Relaxed structures from a DFT study of Cd on Si's site in Si3N4 (P63/m)

They can include metastable forms and reference structures, such as a clean host or a free molecule. Learned potentials proposed many of the starting structures, and made any amorphous part.

A periodic cell (CdN96Si71, charge -1, atomic moments summing to 0.7 μB), relaxed in r2SCAN:
168
Lattice="0 13.1731 0 11.4083 6.5866 0 -3.8028 6.5866 -11.6244" pbc="T T T"
N -2.167 8.518 -10.9
N 1.028 10.981 -10.901
N 3.806 10.982 -10.898
Si 5.39 11.684 -10.901
Si -2.112 11.771 -10.902
Si 2.42 12.012 -10.903
N 5.17 13.395 -10.902
N -2.266 13.485 -10.905
N 1.314 15.114 -10.907
Cd 7.278 15.777 -10.899
Si -0.229 15.881 -10.911
N -2.788 17.627 -10.901
N 0.005 17.584 -10.902
N 4.818 17.591 -10.898
N 7.65 17.878 -10.895
Si 1.598 18.246 -10.896
Si -1.37 18.64 -10.9
Si 6.147 18.702 -10.895
N 1.425 19.97 -10.893
N 5.206 21.767 -10.892
Si 3.612 22.44 -10.889
N 2.37 12.958 -9.452
Si 2.162 14.681 -9.461
N 3.73 15.36 -9.464
N -1.366 6.369 -9.417
Si -1.535 8.102 -9.442
N 0.062 8.786 -9.375
Si 0.227 10.491 -9.44
N -1.343 11.242 -9.449
N 6.225 11.224 -9.441
Si 5.098 14.299 -9.388
Si -2.4 14.381 -9.445
N -1.024 15.416 -9.442
Si 4.011 17.059 -9.442
N 2.429 17.789 -9.444
N 6.14 19.598 -9.423
Si 1.411 20.911 -9.435
Si 6.023 21.324 -9.431
N 2.822 21.913 -9.444
N 7.615 21.988 -9.444
Si 7.817 23.711 -9.445
N 6.377 15.296 -9.117
Si -1.368 5.433 -7.978
N -2.407 8.568 -7.982
Si 3.594 9.248 -7.987
N 1.021 11.004 -7.986
N 3.785 10.953 -7.996
N 8.625 11.015 -7.984
Si 5.369 11.634 -7.979
Si -2.212 11.665 -8.011
Si 2.424 12.017 -7.994
N -2.397 13.394 -8.015
N 1.36 15.132 -7.997
Si -0.203 15.868 -7.998
N 0.016 17.573 -7.967
N 4.794 17.61 -7.988
N 7.598 17.565 -8.04
Si 1.606 18.242 -7.987
Si 6.205 18.607 -7.995
N 1.436 19.962 -7.982
N 5.193 21.757 -7.976
N 5.086 13.32 -7.939
Si 7.382 15.811 -7.934
N -1.381 11.208 -6.554
Si 2.223 14.692 -6.556
N -1.019 15.356 -6.567
N 3.813 15.371 -6.552
Si 8.992 20.92 -6.553
N -1.398 6.383 -6.524
Si 1.382 7.74 -6.534
Si -1.589 8.109 -6.533
N 2.789 8.749 -6.537
N 0.006 8.783 -6.518
Si 0.207 10.5 -6.544
Si 7.815 10.505 -6.538
N 6.227 11.195 -6.534
N 2.383 12.968 -6.545
Si 5.191 14.322 -6.531
N 6.607 15.327 -6.453
Si 4.014 17.085 -6.537
N 2.428 17.783 -6.529
N 6.199 19.554 -6.54
Si 6.023 21.282 -6.533
N 7.612 21.96 -6.54
N 0.003 4.39 -5.074
Si 1.594 5.065 -5.08
Si -1.379 5.432 -5.077
N 1.413 6.79 -5.081
N 5.182 8.556 -5.085
Si 3.597 9.261 -5.094
N 1.013 11.003 -5.091
N 3.799 10.976 -5.1
N 8.621 11.008 -5.086
Si 5.39 11.654 -5.084
Si 2.419 12.021 -5.097
N 5.207 13.374 -5.071
N 8.999 15.149 -5.068
N 1.394 15.152 -5.11
Si -0.195 15.841 -5.128
N 4.818 17.59 -5.086
N 7.606 17.561 -5.087
Si 9.195 18.245 -5.098
Si 6.223 18.603 -5.088
N 9.01 19.965 -5.112
Si 7.409 15.838 -5.041
N 2.398 12.971 -3.65
N -1.002 15.328 -3.719
N 3.81 15.37 -3.654
N 2.425 4.621 -3.623
N 6.187 6.379 -3.641
Si 1.388 7.745 -3.635
Si 6.02 8.104 -3.634
N 0.011 8.785 -3.626
N 2.783 8.769 -3.646
N 7.61 8.786 -3.638
Si 0.21 10.504 -3.638
Si 7.813 10.502 -3.636
N 6.227 11.193 -3.638
N 10.007 12.967 -3.623
Si 5.187 14.325 -3.626
Si 2.215 14.697 -3.644
Si 9.832 14.695 -3.626
N 6.595 15.336 -3.602
Si 4.013 17.085 -3.633
N 10.031 17.785 -3.647
Si 8.992 20.911 -3.649
Si -0.223 2.637 -2.239
Si 1.592 5.076 -2.167
Si 6.228 5.431 -2.188
N 1.413 6.807 -2.173
N 5.157 8.542 -2.194
Si 3.596 9.282 -2.204
N 1.019 11.014 -2.192
N 3.816 10.986 -2.213
N 8.597 11.022 -2.184
Si 5.406 11.655 -2.181
Si 2.433 12.022 -2.197
Si 10.009 12.018 -2.171
N 5.237 13.374 -2.177
N 1.396 15.156 -2.194
N 9 15.172 -2.183
Si 7.4 15.835 -2.163
N 7.59 17.541 -2.177
N 4.824 17.593 -2.191
Si 9.174 18.222 -2.2
N 8.886 19.908 -2.241
N -0.006 4.391 -2.129
N 10.181 8.708 -1.056
Si 8.899 7.713 -0.791
N 2.778 8.829 -0.757
N 2.436 12.957 -0.758
N 3.866 15.373 -0.797
Si 4.032 3.904 -0.737
N 2.46 4.654 -0.728
N 6.174 6.372 -0.731
Si 1.403 7.794 -0.741
Si 5.962 8.094 -0.728
N 0.01 8.814 -0.727
N 7.53 8.773 -0.721
Si 0.211 10.537 -0.732
Si 7.813 10.473 -0.731
N 6.23 11.201 -0.724
N 9.946 13.011 -0.743
Si 5.215 14.325 -0.727
Si 2.269 14.689 -0.735
Si 9.828 14.736 -0.729
N 6.625 15.326 -0.708
N 10.027 17.812 -0.737

A periodic cell (CdN48Si35, charge -2), relaxed in HSE06:
84
Lattice="3.8028 -6.5866 5.8122 -7.6055 0 5.8122 -3.8028 -6.5866 -5.8122" pbc="T T T"
N -2.8 -8.737 -2.177
N -2.389 -4.575 -2.187
N -6.296 -6.457 -2.132
Si -4.026 -3.958 -2.127
N -1.217 -11.057 -1.04
N -8.978 -6.817 -0.752
Si -3.575 -9.291 -0.721
N -5.169 -8.575 -0.719
N -1.48 -6.748 -0.741
Si -6.189 -5.451 -0.726
Si -1.583 -5.033 -0.734
N -1.376 -1.955 -0.741
N -4.762 -4.477 -0.643
Cd -0.31 -10.519 0.729
N -7.594 -8.775 0.705
N -2.781 -8.755 0.728
N 0.041 -8.463 0.749
Si -6.002 -8.113 0.733
Si -8.97 -7.719 0.728
Si -1.392 -7.67 0.733
N -6.188 -6.392 0.744
N -2.377 -4.565 0.742
N -3.796 -2.202 0.732
Si -2.21 -1.507 0.719
Si -3.98 -3.921 0.757
Si -2.495 -12.058 2.233
Si -5.433 -11.664 2.174
N -3.86 -10.994 2.151
Si -3.583 -9.288 2.177
N -5.175 -8.566 2.187
N -8.969 -6.813 2.207
N -1.501 -6.751 2.207
Si -6.192 -5.447 2.193
Si 1.414 -5.41 2.176
Si -9.133 -5.076 2.178
Si -1.57 -5.04 2.196
N -7.535 -4.392 2.243
N -4.782 -4.444 2.187
N 0.023 -4.374 2.19
Si -7.383 -2.681 2.183
Si 0.222 -2.657 2.181
N -1.371 -1.966 2.176
N -1.205 -11.083 2.496
N -6.227 -11.215 3.632
Si -7.83 -10.514 3.591
N -7.6 -8.789 3.643
N -2.799 -8.746 3.627
Si 1.56 -8.144 3.598
Si -1.386 -7.749 3.62
N -6.173 -6.389 3.648
N 1.289 -6.443 3.566
N -2.418 -4.591 3.641
Si -4.001 -3.914 3.619
N -6.574 -2.167 3.633
N -3.799 -2.22 3.598
Si -2.213 -1.553 3.644
Si -5.163 -1.164 3.622
N -0.025 -8.818 3.656
Si -6.009 -8.123 3.652
Si -8.98 -7.746 3.655
N -3.733 -10.981 5.02
Si 1.312 -5.471 5.022
N -4.819 -4.37 5.047
Si -5.332 -11.668 5.079
Si -3.581 -9.271 5.078
N -5.15 -8.548 5.091
N -1.428 -6.804 5.084
Si -6.2 -5.405 5.079
Si -1.617 -5.08 5.091
N -7.588 -4.373 5.099
N -0.052 -4.407 5.094
Si -7.391 -2.654 5.082
N -5.979 -11.275 6.534
N -2.77 -8.783 6.538
Si -5.988 -8.032 6.537
Si -1.377 -7.755 6.531
N 1.374 -6.382 6.533
N -6.056 -6.296 6.523
N -2.462 -4.642 6.527
Si -4.017 -3.898 6.501
N -6.586 -2.145 6.537
N -4.809 -4.377 7.927
N -5.146 -8.544 7.985
N -1.419 -6.805 7.978

A periodic cell (CdN48Si35, charge -1, net moment 1 μB), relaxed in HSE06:
84
Lattice="3.8028 -6.5866 5.8122 -7.6055 0 5.8122 -3.8028 -6.5866 -5.8122" pbc="T T T"
N -2.805 -8.731 -2.176
N -2.391 -4.587 -2.189
N -6.292 -6.458 -2.133
Si -4.025 -3.969 -2.137
N -1.233 -11.044 -1.036
Si -3.587 -9.298 -0.73
N -5.173 -8.577 -0.717
N -8.977 -6.814 -0.75
N -1.453 -6.753 -0.734
Si -6.184 -5.451 -0.73
Si -1.578 -5.024 -0.735
N -4.762 -4.465 -0.651
N -1.38 -1.96 -0.744
Cd -0.312 -10.604 0.728
N -7.595 -8.774 0.726
N -2.791 -8.761 0.729
N 0.04 -8.49 0.735
Si -6.004 -8.108 0.732
Si -8.97 -7.718 0.726
Si -1.466 -7.648 0.732
N -6.18 -6.388 0.74
N -2.379 -4.58 0.74
N -3.794 -2.204 0.708
Si -2.21 -1.507 0.719
Si -3.978 -3.922 0.753
Si -2.507 -12.063 2.235
Si -5.439 -11.668 2.174
N -3.868 -10.996 2.15
Si -3.593 -9.298 2.187
N -5.181 -8.567 2.19
N -8.964 -6.815 2.21
N -1.467 -6.756 2.198
Si -6.185 -5.444 2.189
Si 1.416 -5.395 2.187
Si -9.124 -5.077 2.178
Si -1.566 -5.03 2.196
N -7.531 -4.393 2.248
N -4.782 -4.438 2.183
N 0.024 -4.369 2.19
Si -7.37 -2.688 2.184
Si 0.218 -2.65 2.178
N -1.376 -1.969 2.175
N -1.221 -11.071 2.49
N -6.229 -11.214 3.636
Si -7.828 -10.521 3.601
N -0.02 -8.817 3.569
N -2.804 -8.738 3.628
Si -6.001 -8.108 3.649
Si 1.57 -8.132 3.604
Si -1.39 -7.75 3.621
N -6.169 -6.383 3.648
N 1.293 -6.439 3.568
N -2.423 -4.609 3.637
Si -4.001 -3.916 3.618
N -6.578 -2.16 3.633
N -3.799 -2.222 3.599
Si -2.216 -1.554 3.644
Si -5.161 -1.163 3.624
N -7.597 -8.784 3.725
Si -8.989 -7.747 3.651
N -3.729 -10.981 5.016
Si 1.301 -5.471 5.026
Si -5.324 -11.668 5.079
Si -3.57 -9.278 5.08
N -5.147 -8.543 5.092
N -1.419 -6.81 5.079
Si -6.199 -5.394 5.074
Si -1.624 -5.085 5.092
N -7.587 -4.369 5.102
N -4.819 -4.368 5.05
N -0.06 -4.41 5.095
Si -7.388 -2.648 5.083
N -5.963 -11.251 6.536
N -2.771 -8.776 6.538
Si -5.909 -8 6.538
Si -1.373 -7.754 6.532
N 1.376 -6.382 6.533
N -6.073 -6.294 6.528
N -2.468 -4.65 6.527
Si -4.015 -3.895 6.503
N -6.588 -2.138 6.537
N -4.807 -4.368 7.933
N -5.145 -8.542 7.986
N -1.415 -6.806 7.979

A periodic cell (CdN48Si35, net moment 2 μB), relaxed in HSE06:
84
Lattice="3.8028 -6.5866 5.8122 -7.6055 0 5.8122 -3.8028 -6.5866 -5.8122" pbc="T T T"
N -2.803 -8.749 -2.171
N -2.387 -4.585 -2.171
N -6.308 -6.448 -2.124
Si -4.023 -3.966 -2.126
N -1.17 -11.105 -1.024
Si -3.593 -9.297 -0.725
N -5.174 -8.571 -0.716
N -9.012 -6.817 -0.745
N -1.46 -6.753 -0.736
Si -6.185 -5.456 -0.717
Si -1.577 -5.024 -0.711
N -4.777 -4.457 -0.651
N -1.387 -1.963 -0.744
Cd -0.316 -10.547 0.729
N -7.598 -8.774 0.728
N -2.781 -8.768 0.73
N 0.041 -8.476 0.733
Si -6.006 -8.113 0.733
Si -8.977 -7.739 0.726
Si -1.474 -7.636 0.735
N -6.198 -6.39 0.747
N -2.39 -4.577 0.747
N -3.798 -2.202 0.709
Si -2.212 -1.511 0.722
Si -3.987 -3.915 0.756
Si -2.495 -12.075 2.231
Si -5.424 -11.665 2.153
N -3.848 -10.996 2.163
Si -3.595 -9.293 2.184
N -5.182 -8.564 2.191
N -9 -6.818 2.205
N -1.473 -6.756 2.202
Si -6.179 -5.445 2.189
Si 1.407 -5.394 2.181
Si -1.571 -5.029 2.199
N -7.545 -4.388 2.229
N -4.791 -4.429 2.187
N 0.018 -4.369 2.186
Si -7.376 -2.671 2.182
Si 0.211 -2.653 2.18
N -1.379 -1.966 2.18
Si -9.1 -5.103 2.253
N -1.161 -11.13 2.476
N -6.215 -11.205 3.618
Si -7.823 -10.524 3.587
N -2.798 -8.753 3.627
N -0.023 -8.82 3.564
Si -6.01 -8.106 3.645
Si 1.565 -8.132 3.605
Si -1.39 -7.749 3.623
N -6.182 -6.38 3.646
N 1.291 -6.438 3.563
N -2.421 -4.599 3.638
Si -4 -3.912 3.621
N -6.587 -2.163 3.63
N -3.805 -2.214 3.607
Si -2.219 -1.549 3.646
Si -5.172 -1.169 3.613
N -7.605 -8.785 3.72
Si -9.001 -7.757 3.66
Si -5.301 -11.693 5.004
N -3.745 -10.972 5.042
Si 1.312 -5.485 5.028
Si -3.573 -9.257 5.08
N -5.159 -8.548 5.092
N -1.419 -6.808 5.078
Si -6.199 -5.387 5.072
Si -1.613 -5.081 5.084
N -7.59 -4.369 5.093
N -4.818 -4.366 5.051
N -0.042 -4.412 5.091
Si -7.397 -2.649 5.082
N -5.909 -11.232 6.535
N -2.775 -8.774 6.538
Si -5.907 -7.98 6.536
Si -1.373 -7.751 6.529
N 1.373 -6.386 6.534
N -6.072 -6.286 6.523
N -2.456 -4.638 6.519
Si -4.013 -3.9 6.502
N -6.594 -2.144 6.537
N -4.81 -4.371 7.933
N -5.161 -8.553 7.978
N -1.418 -6.803 7.977

A periodic cell (CdN48Si35, charge +2), relaxed in HSE06:
84
Lattice="3.8028 -6.5866 5.8122 -7.6055 0 5.8122 -3.8028 -6.5866 -5.8122" pbc="T T T"
N -6.061 -6.269 -2.265
N -2.823 -8.721 -2.189
N -2.377 -4.702 -2.151
Si -3.935 -4.027 -2.139
N -1.14 -11.023 -0.87
Si -3.66 -9.244 -0.768
N -5.222 -8.514 -0.778
Si -6.155 -5.407 -0.75
N -1.421 -1.939 -0.79
N -8.972 -6.776 -0.737
Si -1.554 -5.144 -0.671
N -4.76 -4.383 -0.702
N -1.336 -6.899 -0.603
Cd -0.117 -12.338 0.561
N -3.805 -2.158 0.619
N -7.611 -8.771 0.711
N -2.928 -8.738 0.705
Si -6.034 -8.083 0.69
Si -8.957 -7.718 0.732
N -6.162 -6.356 0.697
N -2.403 -4.599 0.731
Si -3.97 -3.885 0.737
Si -2.231 -1.483 0.691
Si -1.534 -7.822 0.881
N -0.566 -9.219 1.86
Si -2.453 -11.838 2.146
N -1.384 -1.929 2.126
Si -5.446 -11.646 2.179
N -3.871 -10.933 2.151
N -1.045 -10.655 2.216
Si -3.687 -9.23 2.167
N -5.244 -8.536 2.165
N -8.96 -6.823 2.229
N -1.424 -6.743 2.195
Si -6.159 -5.43 2.163
Si 1.382 -5.365 2.176
Si -9.091 -5.093 2.18
Si -1.586 -5.012 2.191
N -7.522 -4.391 2.234
N -4.8 -4.356 2.167
N 0.004 -4.345 2.157
Si -7.306 -2.711 2.189
Si 0.205 -2.627 2.16
N -0.072 -8.824 3.262
Si 1.613 -8.054 3.549
N -2.834 -8.709 3.599
Si -6.052 -8.094 3.617
Si -1.474 -7.685 3.619
N -6.163 -6.37 3.623
N 1.286 -6.394 3.569
N -2.448 -4.595 3.625
Si -4.005 -3.85 3.62
N -6.573 -2.151 3.639
N -3.785 -2.134 3.572
Si -2.202 -1.441 3.577
Si -5.175 -1.123 3.626
N -6.212 -11.194 3.651
Si -7.825 -10.519 3.667
N -7.603 -8.797 3.723
Si -8.982 -7.78 3.686
N -3.711 -10.96 5.021
N -5.135 -8.546 5.05
Si -6.211 -5.383 5.034
Si 1.3 -5.359 4.986
Si -5.3 -11.619 5.087
Si -3.54 -9.277 5.054
N -1.403 -6.787 5.072
Si -1.644 -5.051 5.08
N -7.607 -4.384 5.102
N -4.831 -4.355 5.059
N -0.083 -4.367 5.062
Si -7.41 -2.662 5.066
N -2.791 -8.735 6.523
Si -5.546 -7.89 6.509
Si -1.389 -7.715 6.53
N -6.163 -6.35 6.515
N 1.471 -6.301 6.523
N -2.467 -4.632 6.529
Si -4.023 -3.891 6.526
N -6.636 -2.07 6.511
N -5.994 -11.213 6.558
N -5.097 -8.526 7.978
N -1.403 -6.777 7.975
N -4.813 -4.39 7.963

A periodic cell (CdN48Si35, charge +1, net moment 3 μB), relaxed in HSE06:
84
Lattice="3.8028 -6.5866 5.8122 -7.6055 0 5.8122 -3.8028 -6.5866 -5.8122" pbc="T T T"
N -2.799 -8.746 -2.178
N -2.392 -4.576 -2.193
N -6.265 -6.412 -2.148
N -1.144 -11.033 -0.867
Si -3.611 -9.267 -0.736
N -5.187 -8.552 -0.725
N -9.008 -6.773 -0.734
N -1.461 -6.753 -0.73
Si -6.173 -5.431 -0.722
Si -1.587 -5.017 -0.73
N -4.771 -4.417 -0.709
N -1.376 -1.939 -0.745
Cd -0.19 -12.199 0.695
N -7.604 -8.764 0.742
N -2.824 -8.751 0.725
N 0.034 -8.509 0.712
Si -6.012 -8.095 0.729
Si -8.963 -7.711 0.729
Si -1.536 -7.652 0.721
N -6.182 -6.372 0.733
N -2.401 -4.564 0.729
Si -3.998 -3.899 0.729
N -3.804 -2.175 0.695
Si -2.217 -1.537 0.718
Si -5.445 -11.646 2.174
N -3.865 -10.96 2.167
Si -3.615 -9.258 2.183
N -5.194 -8.547 2.188
N -9.005 -6.781 2.2
N -1.459 -6.756 2.173
Si -6.179 -5.43 2.181
Si 1.394 -5.401 2.18
Si -9.11 -5.036 2.192
Si -1.586 -5.021 2.183
N -7.532 -4.372 2.221
N -4.795 -4.402 2.173
N 0.011 -4.368 2.172
Si -7.345 -2.668 2.186
Si 0.214 -2.653 2.177
N -1.374 -1.948 2.175
Si -2.523 -12.003 2.251
N -1.127 -11.045 2.31
N -0.007 -8.789 3.525
N -6.226 -11.187 3.641
Si -0.203 -10.519 3.614
N -2.771 -8.753 3.611
Si -6.011 -8.094 3.643
Si 1.584 -8.107 3.601
Si -9.002 -7.733 3.648
Si -1.379 -7.729 3.609
N -6.183 -6.372 3.637
N 1.308 -6.409 3.584
N -2.438 -4.6 3.627
Si -4.017 -3.897 3.625
N -3.807 -2.193 3.617
N -6.572 -2.145 3.638
Si -2.223 -1.528 3.64
Si -5.167 -1.135 3.627
Si -7.83 -10.507 3.662
N -7.609 -8.765 3.738
N -3.729 -10.961 5.043
Si 1.292 -5.405 5.004
Si -5.314 -11.619 5.066
Si -3.544 -9.259 5.07
N -5.128 -8.545 5.07
N -1.401 -6.791 5.069
Si -6.216 -5.401 5.067
Si -1.637 -5.068 5.081
N -7.595 -4.366 5.096
N -4.831 -4.375 5.074
N -0.067 -4.382 5.084
Si -7.387 -2.648 5.078
N -6.015 -11.148 6.54
N -2.769 -8.75 6.533
Si -5.85 -8.05 6.529
Si -1.381 -7.725 6.528
N -6.143 -6.353 6.526
N 1.453 -6.357 6.535
N -2.465 -4.628 6.528
Si -4.025 -3.891 6.531
N -6.604 -2.104 6.536
N -5.128 -8.54 7.991
N -1.393 -6.779 7.978
N -4.818 -4.378 7.974

A periodic cell (CdN48Si35, charge -4), relaxed in HSE06:
84
Lattice="3.8028 -6.5866 5.8122 -7.6055 0 5.8122 -3.8028 -6.5866 -5.8122" pbc="T T T"
N -2.631 -8.713 -2.169
N -2.388 -4.573 -2.173
N -6.24 -6.528 -2.127
Si -4.031 -3.977 -2.126
N -1.165 -11.123 -1.043
Si -3.767 -9.237 -0.947
N -1.383 -1.929 -0.816
N -8.947 -6.84 -0.727
N -1.416 -6.721 -0.726
Si -6.185 -5.51 -0.73
Si -1.569 -5.017 -0.718
N -4.77 -4.494 -0.639
N -5.221 -8.45 -0.502
Si -2.255 -1.443 0.599
Cd -0.329 -10.492 0.724
N -2.797 -8.775 0.674
Si -1.429 -7.704 0.718
N -3.815 -2.205 0.673
N -7.623 -8.771 0.789
N 0.051 -8.444 0.757
Si -9.026 -7.744 0.773
N -6.237 -6.344 0.806
N -2.395 -4.582 0.752
Si -3.987 -3.919 0.757
Si -6.057 -8.056 0.864
N -1.414 -1.82 1.968
Si -3.569 -9.29 2.125
Si -2.486 -12.109 2.247
Si -5.411 -11.678 2.183
N -3.843 -11.007 2.169
N -8.911 -6.783 2.223
N -1.521 -6.779 2.201
Si -6.211 -5.403 2.226
Si 1.39 -5.375 2.176
Si -9.13 -5.065 2.189
Si -1.575 -5.067 2.204
N -4.794 -4.417 2.198
N -0.006 -4.38 2.179
Si -7.365 -2.648 2.22
N -5.153 -8.544 2.256
N -7.549 -4.35 2.281
Si 0.022 -2.622 2.426
N -1.176 -11.137 2.485
N -6.209 -11.233 3.64
Si -7.811 -10.512 3.598
N -2.788 -8.784 3.623
N -0.03 -8.829 3.632
Si 1.546 -8.122 3.562
Si -1.397 -7.765 3.614
N 1.247 -6.427 3.551
N -2.455 -4.677 3.647
Si -3.988 -3.915 3.633
N -3.702 -2.253 3.609
Si -1.98 -1.714 3.643
Si -5.063 -1.193 3.646
N -7.522 -8.788 3.682
Si -5.956 -8.101 3.701
Si -8.882 -7.721 3.67
N -6.166 -6.362 3.678
N -6.531 -2.152 3.661
N -3.725 -11.007 5.027
Si 1.28 -5.423 5.003
Si -5.322 -11.697 5.092
Si -3.56 -9.299 5.083
N -5.106 -8.527 5.129
N -1.449 -6.823 5.084
Si -6.208 -5.369 5.102
Si -1.618 -5.095 5.094
N -4.817 -4.352 5.067
N -0.081 -4.395 5.084
N -7.588 -4.334 5.11
Si -7.381 -2.603 5.139
N -5.985 -11.282 6.54
Si -5.98 -8.006 6.545
Si -1.379 -7.761 6.535
N -6.051 -6.275 6.53
N 1.297 -6.338 6.483
N -2.465 -4.663 6.542
Si -4.014 -3.888 6.525
N -2.763 -8.793 6.553
N -6.631 -2.131 6.605
N -4.796 -4.391 7.944
N -5.131 -8.512 7.978
N -1.387 -6.823 7.992

A periodic cell (CdN48Si35, charge +2), relaxed in DD-RSH-CAM:
84
Lattice="3.8028 -6.5866 5.8122 -7.6055 0 5.8122 -3.8028 -6.5866 -5.8122" pbc="T T T"
N -6.071 -6.273 -2.258
N -2.826 -8.727 -2.189
N -2.371 -4.703 -2.153
Si -3.929 -4.028 -2.135
N -1.154 -11.025 -0.899
Si -3.667 -9.245 -0.769
N -5.226 -8.511 -0.776
N -1.425 -1.933 -0.795
N -8.97 -6.787 -0.745
Si -6.15 -5.403 -0.748
Si -1.551 -5.144 -0.671
N -4.751 -4.387 -0.701
N -1.346 -6.902 -0.602
Cd -0.133 -12.287 0.575
N -3.804 -2.16 0.621
N -7.611 -8.77 0.71
N -2.937 -8.746 0.706
Si -6.038 -8.077 0.692
Si -8.962 -7.721 0.731
N -6.159 -6.352 0.698
N -2.396 -4.6 0.733
Si -3.962 -3.888 0.736
Si -2.233 -1.475 0.688
Si -1.554 -7.821 0.884
N -0.597 -9.229 1.885
N -1.387 -1.925 2.123
Si -2.47 -11.842 2.156
Si -5.449 -11.653 2.178
N -3.881 -10.933 2.151
N -1.063 -10.662 2.241
Si -3.697 -9.233 2.169
N -5.249 -8.531 2.168
N -8.959 -6.834 2.235
N -1.435 -6.75 2.199
Si -6.153 -5.425 2.163
Si 1.389 -5.352 2.176
Si -9.08 -5.106 2.182
Si -1.581 -5.019 2.191
N -7.517 -4.392 2.235
N -4.791 -4.358 2.164
N 0.004 -4.346 2.157
Si -7.31 -2.714 2.191
Si 0.199 -2.626 2.159
N -0.08 -8.829 3.266
Si 1.609 -8.048 3.542
N -2.837 -8.721 3.599
Si -6.052 -8.085 3.621
Si -1.482 -7.696 3.619
N -6.161 -6.362 3.624
N 1.279 -6.391 3.56
N -2.442 -4.597 3.623
Si -3.997 -3.852 3.616
N -6.573 -2.16 3.638
N -3.782 -2.139 3.568
Si -2.203 -1.443 3.576
Si -5.174 -1.135 3.623
N -6.208 -11.2 3.653
Si -7.818 -10.517 3.662
N -7.598 -8.797 3.728
Si -8.983 -7.789 3.691
N -3.71 -10.963 5.02
N -5.124 -8.527 5.049
Si -6.203 -5.369 5.03
Si 1.291 -5.357 4.979
Si -5.292 -11.635 5.087
Si -3.545 -9.283 5.052
N -1.411 -6.795 5.071
Si -1.644 -5.058 5.078
N -7.605 -4.384 5.101
N -4.821 -4.35 5.054
N -0.089 -4.368 5.062
Si -7.414 -2.659 5.066
N -2.798 -8.735 6.522
Si -5.477 -7.842 6.505
Si -1.391 -7.722 6.529
N -6.136 -6.327 6.513
N 1.461 -6.293 6.522
N -2.468 -4.637 6.527
Si -4.018 -3.888 6.522
N -6.635 -2.08 6.511
N -5.966 -11.232 6.559
N -5.09 -8.51 7.974
N -1.41 -6.784 7.973
N -4.805 -4.381 7.961

A periodic cell (CdN48Si35, charge -2), relaxed in DD-RSH-CAM:
84
Lattice="3.8028 -6.5866 5.8122 -7.6055 0 5.8122 -3.8028 -6.5866 -5.8122" pbc="T T T"
N -2.806 -8.738 -2.179
N -2.388 -4.58 -2.189
N -6.293 -6.453 -2.133
Si -4.024 -3.959 -2.129
N -1.213 -11.053 -1.04
N -8.98 -6.823 -0.752
Si -3.581 -9.29 -0.724
N -5.173 -8.571 -0.716
N -1.483 -6.754 -0.739
Si -6.183 -5.443 -0.729
Si -1.581 -5.04 -0.738
N -1.38 -1.953 -0.742
N -4.756 -4.471 -0.641
Cd -0.3 -10.517 0.729
N -7.594 -8.776 0.706
N -2.786 -8.761 0.728
N 0.042 -8.463 0.748
Si -6.006 -8.105 0.734
Si -8.973 -7.725 0.727
Si -1.392 -7.679 0.732
N -6.186 -6.384 0.741
N -2.374 -4.574 0.741
N -3.797 -2.202 0.732
Si -2.213 -1.504 0.719
Si -3.974 -3.922 0.758
Si -2.49 -12.05 2.236
Si -5.429 -11.668 2.175
N -3.859 -10.992 2.152
Si -3.588 -9.286 2.181
N -5.179 -8.561 2.186
N -8.971 -6.82 2.207
N -1.503 -6.756 2.203
Si -6.188 -5.441 2.192
Si 1.419 -5.404 2.177
Si -9.13 -5.083 2.176
Si -1.569 -5.046 2.197
N -7.535 -4.394 2.243
N -4.777 -4.44 2.19
N 0.022 -4.375 2.19
Si -7.39 -2.683 2.181
Si 0.215 -2.658 2.18
N -1.375 -1.962 2.178
N -1.201 -11.079 2.495
N -6.225 -11.219 3.632
Si -7.828 -10.515 3.591
N -7.6 -8.789 3.644
N -2.803 -8.745 3.63
Si 1.556 -8.138 3.597
Si -1.389 -7.751 3.618
N -6.172 -6.382 3.647
N 1.292 -6.438 3.568
N -2.414 -4.595 3.642
Si -3.994 -3.914 3.621
N -6.58 -2.169 3.631
N -3.8 -2.22 3.599
Si -2.218 -1.548 3.646
Si -5.167 -1.17 3.623
N -0.027 -8.818 3.655
Si -6.012 -8.116 3.652
Si -8.984 -7.751 3.655
N -3.733 -10.982 5.019
Si 1.317 -5.463 5.021
N -4.814 -4.369 5.047
Si -5.328 -11.675 5.08
Si -3.589 -9.272 5.078
N -5.155 -8.543 5.092
N -1.427 -6.809 5.084
Si -6.196 -5.401 5.081
Si -1.614 -5.084 5.091
N -7.589 -4.374 5.098
N -0.052 -4.407 5.095
Si -7.397 -2.654 5.081
N -5.973 -11.284 6.534
N -2.775 -8.782 6.537
Si -5.993 -8.024 6.537
Si -1.38 -7.759 6.532
N 1.379 -6.377 6.534
N -6.056 -6.289 6.525
N -2.457 -4.644 6.528
Si -4.011 -3.899 6.501
N -6.592 -2.147 6.536
N -4.801 -4.376 7.926
N -5.152 -8.541 7.984
N -1.418 -6.809 7.98
